Relaxed structures: In3BN2P2

Biaxial strain was applied to In3BN2P2 in the (001) plane. Positive strain is tensile. Indices refer to the conventional cell of the ordered crystal (P-4m2). The atoms and the rest of the lattice relaxed, so that the only stress is the imposed one.

In3BN2P2 (P-4m2), relaxed in r2SCAN+SOC (our DFT code):
{"group": "P-4m2", "cell": {"a": 3.553, "c": 10.624}, "sites": [["B", "1c", 0.5, 0.5, 0.5], ["In", "1b", 0.5, 0.5, 0], ["In", "2e", 0, 0, 0.2352], ["N", "2g", 0, 0.5, 0.1172], ["P", "2g", 0, 0.5, 0.5999]]}

In3BN2P2 (P-4m2), relaxed in TM (VASP):
{"group": "P-4m2", "cell": {"a": 3.527, "c": 10.688}, "sites": [["B", "1c", 0.5, 0.5, 0.5], ["In", "1b", 0.5, 0.5, 0], ["In", "2e", 0, 0, 0.2364], ["N", "2g", 0, 0.5, 0.1182], ["P", "2g", 0, 0.5, 0.5978]]}

In3BN2P2 (P-4m2), relaxed in HISS+SOC (our DFT code):
{"group": "P-4m2", "cell": {"a": 3.529, "c": 10.485}, "sites": [["B", "1c", 0.5, 0.5, 0.5], ["In", "1b", 0.5, 0.5, 0], ["In", "2e", 0, 0, 0.2348], ["N", "2g", 0, 0.5, 0.1167], ["P", "2g", 0, 0.5, 0.6007]]}

In3BN2P2 (P-4m2), -1.5% biaxial strain in the (001) plane, relaxed in r2SCAN (our DFT code):
{"group": "P-4m2", "cell": {"a": 3.5, "c": 10.782}, "sites": [["B", "1c", 0.5, 0.5, 0.5], ["In", "1b", 0.5, 0.5, 0], ["In", "2e", 0, 0, 0.2361], ["N", "2g", 0, 0.5, 0.118], ["P", "2g", 0, 0.5, 0.5989]]}

In3BN2P2 (P-4m2), -1.5% biaxial strain in the (001) plane, relaxed in PBEsol (our DFT code):
{"group": "P-4m2", "cell": {"a": 3.477, "c": 10.783}, "sites": [["B", "1c", 0.5, 0.5, 0.5], ["In", "1b", 0.5, 0.5, 0], ["In", "2e", 0, 0, 0.2364], ["N", "2g", 0, 0.5, 0.1184], ["P", "2g", 0, 0.5, 0.5977]]}

In3BN2P2 (P-4m2), -1.5% biaxial strain in the (001) plane, relaxed in r2SCAN+SOC (our DFT code):
{"group": "P-4m2", "cell": {"a": 3.499, "c": 10.777}, "sites": [["B", "1c", 0.5, 0.5, 0.5], ["In", "1b", 0.5, 0.5, 0], ["In", "2e", 0, 0, 0.2362], ["N", "2g", 0, 0.5, 0.118], ["P", "2g", 0, 0.5, 0.5989]]}

In3BN2P2 (P-4m2), -1.5% biaxial strain in the (001) plane, relaxed in TM (VASP):
{"group": "P-4m2", "cell": {"a": 3.474, "c": 10.858}, "sites": [["B", "1c", 0.5, 0.5, 0.5], ["In", "1b", 0.5, 0.5, 0], ["In", "2e", 0, 0, 0.2373], ["N", "2g", 0, 0.5, 0.1189], ["P", "2g", 0, 0.5, 0.597]]}

In3BN2P2 (P-4m2), -1.5% biaxial strain in the (001) plane, relaxed in HSE06 (our DFT code):
{"group": "P-4m2", "cell": {"a": 3.494, "c": 10.719}, "sites": [["B", "1c", 0.5, 0.5, 0.5], ["In", "1b", 0.5, 0.5, 0], ["In", "2e", 0, 0, 0.2365], ["N", "2g", 0, 0.5, 0.1178], ["P", "2g", 0, 0.5, 0.599]]}

In3BN2P2 (P-4m2), -1.5% biaxial strain in the (001) plane, relaxed in HISS+SOC (our DFT code):
{"group": "P-4m2", "cell": {"a": 3.476, "c": 10.629}, "sites": [["B", "1c", 0.5, 0.5, 0.5], ["In", "1b", 0.5, 0.5, 0], ["In", "2e", 0, 0, 0.2359], ["N", "2g", 0, 0.5, 0.1174], ["P", "2g", 0, 0.5, 0.5998]]}

In3BN2P2 (P-4m2), -0.75% biaxial strain in the (001) plane, relaxed in r2SCAN (our DFT code):
{"group": "P-4m2", "cell": {"a": 3.526, "c": 10.706}, "sites": [["B", "1c", 0.5, 0.5, 0.5], ["In", "1b", 0.5, 0.5, 0], ["In", "2e", 0, 0, 0.2357], ["N", "2g", 0, 0.5, 0.1176], ["P", "2g", 0, 0.5, 0.5994]]}

In3BN2P2 (P-4m2), -0.75% biaxial strain in the (001) plane, relaxed in PBEsol (our DFT code):
{"group": "P-4m2", "cell": {"a": 3.504, "c": 10.705}, "sites": [["B", "1c", 0.5, 0.5, 0.5], ["In", "1b", 0.5, 0.5, 0], ["In", "2e", 0, 0, 0.236], ["N", "2g", 0, 0.5, 0.1181], ["P", "2g", 0, 0.5, 0.5981]]}

In3BN2P2 (P-4m2), -0.75% biaxial strain in the (001) plane, relaxed in r2SCAN+SOC (our DFT code):
{"group": "P-4m2", "cell": {"a": 3.526, "c": 10.701}, "sites": [["B", "1c", 0.5, 0.5, 0.5], ["In", "1b", 0.5, 0.5, 0], ["In", "2e", 0, 0, 0.2357], ["N", "2g", 0, 0.5, 0.1176], ["P", "2g", 0, 0.5, 0.5994]]}

In3BN2P2 (P-4m2), -0.75% biaxial strain in the (001) plane, relaxed in TM (VASP):
{"group": "P-4m2", "cell": {"a": 3.5, "c": 10.772}, "sites": [["B", "1c", 0.5, 0.5, 0.5], ["In", "1b", 0.5, 0.5, 0], ["In", "2e", 0, 0, 0.2371], ["N", "2g", 0, 0.5, 0.1186], ["P", "2g", 0, 0.5, 0.5974]]}

In3BN2P2 (P-4m2), -0.75% biaxial strain in the (001) plane, relaxed in HSE06 (our DFT code):
{"group": "P-4m2", "cell": {"a": 3.52, "c": 10.648}, "sites": [["B", "1c", 0.5, 0.5, 0.5], ["In", "1b", 0.5, 0.5, 0], ["In", "2e", 0, 0, 0.2359], ["N", "2g", 0, 0.5, 0.1175], ["P", "2g", 0, 0.5, 0.5994]]}

In3BN2P2 (P-4m2), -0.75% biaxial strain in the (001) plane, relaxed in HISS+SOC (our DFT code):
{"group": "P-4m2", "cell": {"a": 3.503, "c": 10.558}, "sites": [["B", "1c", 0.5, 0.5, 0.5], ["In", "1b", 0.5, 0.5, 0], ["In", "2e", 0, 0, 0.2354], ["N", "2g", 0, 0.5, 0.1171], ["P", "2g", 0, 0.5, 0.6002]]}

In3BN2P2 (P-4m2), +0.75% biaxial strain in the (001) plane, relaxed in r2SCAN (our DFT code):
{"group": "P-4m2", "cell": {"a": 3.58, "c": 10.552}, "sites": [["B", "1c", 0.5, 0.5, 0.5], ["In", "1b", 0.5, 0.5, 0], ["In", "2e", 0, 0, 0.2346], ["N", "2g", 0, 0.5, 0.1168], ["P", "2g", 0, 0.5, 0.6003]]}

In3BN2P2 (P-4m2), +0.75% biaxial strain in the (001) plane, relaxed in PBEsol (our DFT code):
{"group": "P-4m2", "cell": {"a": 3.557, "c": 10.548}, "sites": [["B", "1c", 0.5, 0.5, 0.5], ["In", "1b", 0.5, 0.5, 0], ["In", "2e", 0, 0, 0.2351], ["N", "2g", 0, 0.5, 0.1174], ["P", "2g", 0, 0.5, 0.5988]]}

In3BN2P2 (P-4m2), +0.75% biaxial strain in the (001) plane, relaxed in r2SCAN+SOC (our DFT code):
{"group": "P-4m2", "cell": {"a": 3.579, "c": 10.547}, "sites": [["B", "1c", 0.5, 0.5, 0.5], ["In", "1b", 0.5, 0.5, 0], ["In", "2e", 0, 0, 0.2347], ["N", "2g", 0, 0.5, 0.1168], ["P", "2g", 0, 0.5, 0.6003]]}

In3BN2P2 (P-4m2), +0.75% biaxial strain in the (001) plane, relaxed in TM (VASP):
{"group": "P-4m2", "cell": {"a": 3.553, "c": 10.609}, "sites": [["B", "1c", 0.5, 0.5, 0.5], ["In", "1b", 0.5, 0.5, 0], ["In", "2e", 0, 0, 0.2359], ["N", "2g", 0, 0.5, 0.1178], ["P", "2g", 0, 0.5, 0.5982]]}

In3BN2P2 (P-4m2), +0.75% biaxial strain in the (001) plane, relaxed in HSE06 (our DFT code):
{"group": "P-4m2", "cell": {"a": 3.573, "c": 10.502}, "sites": [["B", "1c", 0.5, 0.5, 0.5], ["In", "1b", 0.5, 0.5, 0], ["In", "2e", 0, 0, 0.2348], ["N", "2g", 0, 0.5, 0.1167], ["P", "2g", 0, 0.5, 0.6003]]}

In3BN2P2 (P-4m2), +0.75% biaxial strain in the (001) plane, relaxed in HISS+SOC (our DFT code):
{"group": "P-4m2", "cell": {"a": 3.556, "c": 10.41}, "sites": [["B", "1c", 0.5, 0.5, 0.5], ["In", "1b", 0.5, 0.5, 0], ["In", "2e", 0, 0, 0.2342], ["N", "2g", 0, 0.5, 0.1163], ["P", "2g", 0, 0.5, 0.6012]]}

In3BN2P2 (P-4m2), +1.5% biaxial strain in the (001) plane, relaxed in r2SCAN (our DFT code):
{"group": "P-4m2", "cell": {"a": 3.606, "c": 10.474}, "sites": [["B", "1c", 0.5, 0.5, 0.5], ["In", "1b", 0.5, 0.5, 0], ["In", "2e", 0, 0, 0.234], ["N", "2g", 0, 0.5, 0.1164], ["P", "2g", 0, 0.5, 0.6008]]}

In3BN2P2 (P-4m2), +1.5% biaxial strain in the (001) plane, relaxed in PBEsol (our DFT code):
{"group": "P-4m2", "cell": {"a": 3.583, "c": 10.468}, "sites": [["B", "1c", 0.5, 0.5, 0.5], ["In", "1b", 0.5, 0.5, 0], ["In", "2e", 0, 0, 0.2346], ["N", "2g", 0, 0.5, 0.117], ["P", "2g", 0, 0.5, 0.5993]]}

In3BN2P2 (P-4m2), +1.5% biaxial strain in the (001) plane, relaxed in r2SCAN+SOC (our DFT code):
{"group": "P-4m2", "cell": {"a": 3.606, "c": 10.469}, "sites": [["B", "1c", 0.5, 0.5, 0.5], ["In", "1b", 0.5, 0.5, 0], ["In", "2e", 0, 0, 0.2341], ["N", "2g", 0, 0.5, 0.1164], ["P", "2g", 0, 0.5, 0.6008]]}

In3BN2P2 (P-4m2), +1.5% biaxial strain in the (001) plane, relaxed in TM (VASP):
{"group": "P-4m2", "cell": {"a": 3.58, "c": 10.525}, "sites": [["B", "1c", 0.5, 0.5, 0.5], ["In", "1b", 0.5, 0.5, 0], ["In", "2e", 0, 0, 0.2356], ["N", "2g", 0, 0.5, 0.1175], ["P", "2g", 0, 0.5, 0.5986]]}

In3BN2P2 (P-4m2), +1.5% biaxial strain in the (001) plane, relaxed in HSE06 (our DFT code):
{"group": "P-4m2", "cell": {"a": 3.6, "c": 10.427}, "sites": [["B", "1c", 0.5, 0.5, 0.5], ["In", "1b", 0.5, 0.5, 0], ["In", "2e", 0, 0, 0.2341], ["N", "2g", 0, 0.5, 0.1163], ["P", "2g", 0, 0.5, 0.6007]]}

In3BN2P2 (P-4m2), +1.5% biaxial strain in the (001) plane, relaxed in HISS+SOC (our DFT code):
{"group": "P-4m2", "cell": {"a": 3.582, "c": 10.335}, "sites": [["B", "1c", 0.5, 0.5, 0.5], ["In", "1b", 0.5, 0.5, 0], ["In", "2e", 0, 0, 0.2336], ["N", "2g", 0, 0.5, 0.1159], ["P", "2g", 0, 0.5, 0.6017]]}

In3BN2P2 (P-4m2), +1.5% biaxial strain in the (001) plane, other dimensions held, relaxed in r2SCAN (our DFT code):
{"group": "P-4m2", "cell": {"a": 3.606, "c": 10.629}, "sites": [["B", "1c", 0.5, 0.5, 0.5], ["In", "1b", 0.5, 0.5, 0], ["In", "2e", 0, 0, 0.2344], ["N", "2g", 0, 0.5, 0.1167], ["P", "2g", 0, 0.5, 0.6006]]}

In3BN2P2 (P-4m2), +1.5% biaxial strain in the (001) plane, other dimensions held, relaxed in PBEsol (our DFT code):
{"group": "P-4m2", "cell": {"a": 3.583, "c": 10.627}, "sites": [["B", "1c", 0.5, 0.5, 0.5], ["In", "1b", 0.5, 0.5, 0], ["In", "2e", 0, 0, 0.2349], ["N", "2g", 0, 0.5, 0.1173], ["P", "2g", 0, 0.5, 0.5992]]}

In3BN2P2 (P-4m2), +1.5% biaxial strain in the (001) plane, other dimensions held, relaxed in r2SCAN+SOC (our DFT code):
{"group": "P-4m2", "cell": {"a": 3.606, "c": 10.624}, "sites": [["B", "1c", 0.5, 0.5, 0.5], ["In", "1b", 0.5, 0.5, 0], ["In", "2e", 0, 0, 0.2344], ["N", "2g", 0, 0.5, 0.1167], ["P", "2g", 0, 0.5, 0.6007]]}

In3BN2P2 (P-4m2), +1.5% biaxial strain in the (001) plane, other dimensions held, relaxed in TM (VASP):
{"group": "P-4m2", "cell": {"a": 3.58, "c": 10.689}, "sites": [["B", "1c", 0.5, 0.5, 0.5], ["In", "1b", 0.5, 0.5, 0], ["In", "2e", 0, 0, 0.2355], ["N", "2g", 0, 0.5, 0.1176], ["P", "2g", 0, 0.5, 0.5986]]}

In3BN2P2 (P-4m2), +1.5% biaxial strain in the (001) plane, other dimensions held, relaxed in HSE06 (our DFT code):
{"group": "P-4m2", "cell": {"a": 3.6, "c": 10.575}, "sites": [["B", "1c", 0.5, 0.5, 0.5], ["In", "1b", 0.5, 0.5, 0], ["In", "2e", 0, 0, 0.2346], ["N", "2g", 0, 0.5, 0.1166], ["P", "2g", 0, 0.5, 0.6006]]}

In3BN2P2 (P-4m2), +1.5% biaxial strain in the (001) plane, other dimensions held, relaxed in HISS+SOC (our DFT code):
{"group": "P-4m2", "cell": {"a": 3.582, "c": 10.485}, "sites": [["B", "1c", 0.5, 0.5, 0.5], ["In", "1b", 0.5, 0.5, 0], ["In", "2e", 0, 0, 0.234], ["N", "2g", 0, 0.5, 0.1162], ["P", "2g", 0, 0.5, 0.6015]]}
